Orthorhombic W3Ru2Al3 from first principles

This crystal was derived from Ti3Ru2Al3 (Pmm2; itself made from Ti3Al5 by substitution) by replacing Ti by W.

How was it computed?
VASP relaxed the cell in PBE, with PBE PAW potentials (Al, Ru_pv, W_sv), a 450 eV cutoff, Gaussian smearing of 0.1 eV. A copy was also relaxed with the machine-learned potential PET-OMat-S and revTPSS (VASP).

Computing times, on virtual CPUs of a shared server
Method | k-points | One run
PBE (VASP) | 11×8×4 | 1.8 min on 2 CPUs
revTPSS (VASP) | 11×8×4 | 88 s on 16 CPUs
PET-OMat-S | n/a | under 1 s on 1 CPU
One run is the wall time to compute the 8-atom cell from scratch, at fixed geometry with those k-points, plus any analysis of its bands, orbitals and charges, which differs between methods.

A machine-learned potential finds that this structure, once disturbed, distorts and gains at least 17 meV per atom. The density of states is a broadened average over interpolated bands, and can be 20% or more from the value at the Fermi level itself.

Where are the atoms?
Orthorhombic, Pmm2 (No. 25), with a = 3.113 Å, b = 4.408 Å, c = 8.696 Å
Al 1b (0, 1/2, 0.252), 1c (1/2, 0, 0.243), 1c (1/2, 0, 0.754)
W 1a (0, 0, 0.496), 1d (1/2, 1/2, 0.998), 1d (1/2, 1/2, 0.500)
Ru 1b (0, 1/2, 0.756), 1a (0, 0, 0.000)

What does the calculation predict?
Volume per atom (Å³): PBE gives 14.91, PET-OMat-S gives 14.93, revTPSS gives 14.43
Density of states at E_F (states/eV per atom): PBE gives 0.47, revTPSS gives 0.43

It has no band gap in PBE, and the states at the Fermi level are mainly W d and Ru d.

What is known of its stability?
At 0 K, PET-OMat-S finds it unstable, with imaginary vibration at the zone centre (down to 86i cm⁻¹).